Relaxed structures: NaAgPdH4

In NaAgPdH4, every Ag atom was replaced by Li, K or Cu. Each began in the structure of NaAgPdH4, and the atoms and the lattice relaxed within its symmetry.

KNaPdH4 (I-4m2), held on the lattice of NaAgPdH4, relaxed in PBE (GPAW):
{"group": "I-4m2", "cell": {"a": 5.157, "c": 6.163}, "sites": [["H", "8g", 0.2246, 0.2246, 0], ["K", "2c", 0, 0.5, 0.25], ["Na", "2d", 0, 0.5, 0.75], ["Pd", "2a", 0, 0, 0]]}
